Computed properties of Pb3ZnSe2Te2 (Pmm2)

Pb3ZnSe2Te2 was built from Hg3ZnSe2Te2 (Pmm2; itself made from HgTe by substitution) by replacing Hg by Pb.

How was it computed?
The geometry is from r2SCAN (our DFT code, 500 eV cutoff) under symmetry constraints. Single-point runs followed with the hybrid HSE06 (VASP). Values from PBEsol (our DFT code) and r2SCAN+SOC (our DFT code) follow a separate relaxation.

Computing times, on virtual CPUs of a shared AMD EPYC server
Method | k-points | One run
r2SCAN (our DFT code) | 9×4×6 | 3.4 min on 1 CPU
PBEsol (our DFT code) | 9×4×6 | 2.1 min on 1 CPU
MS-B86bl (VASP) | 9×4×6 | not given
r2SCAN+SOC (our DFT code) | 9×4×6 | 3.3 min on 8 CPUs
r2SCANh (our DFT code) | 4×2×3 | 1.7 min on 2 CPUs
HSE06 (VASP) | 5×3×4 | not given
One run is the wall time to compute the 8-atom cell from scratch, at fixed geometry with those k-points, plus any analysis of its bands, orbitals and charges, which differs between methods. Semilocal runs correct the energies, forces and stresses of r2SCANh (our DFT code) for a coarse k-mesh, and a single run's time leaves them out.

The cell's proportions changed by 81% as it relaxed.

What does the calculation predict?
Band gap (eV): r2SCAN gives 0.74, HSE06 gives 0.90, PBEsol gives 0.22, r2SCAN+SOC gives 0.32
Formation energy (eV/atom): r2SCAN gives −0.529, PBEsol gives −0.385, r2SCAN+SOC gives −0.459
Volume per atom (Å³): r2SCAN gives 31.16, PBEsol gives 29.66, r2SCAN+SOC gives 31.39
Bulk modulus (GPa): r2SCAN gives 33, PBEsol gives 38
Harmonic-mean electron mass (m_e): r2SCAN gives 0.222
Shear modulus (GPa): r2SCAN gives 18, PBEsol gives 21
Debye temperature from elasticity (K): r2SCAN gives 164, PBEsol gives 176

In r2SCAN the valence edge is mainly Te p and Pb s; the conduction edge is mainly Pb p.

What is known of its stability?
At 0 K, PBEsol finds no imaginary vibration at the zone centre, though the machine-learned potential PET-OMAD-S finds a vibration that is very soft or unstable.

Where are the atoms?
The crystal is orthorhombic (Pmm2). Its primitive cell in POSCAR format:
Pb3ZnSe2Te2
1.0
4.3698 0 0
0 11.9889 0
0 0 4.7589
Zn Se Te Pb
1 2 2 3
Direct
0 0 0.9558
0.5 0.5 0.6835
0.5 0 0.7023
0 0.7814 0.1605
0 0.2186 0.1605
0 0.5 0.0861
0.5 0.7583 0.6257
0.5 0.2417 0.6257

Zn has 2 Se at 2.50 and 2 Te at 2.80 Å.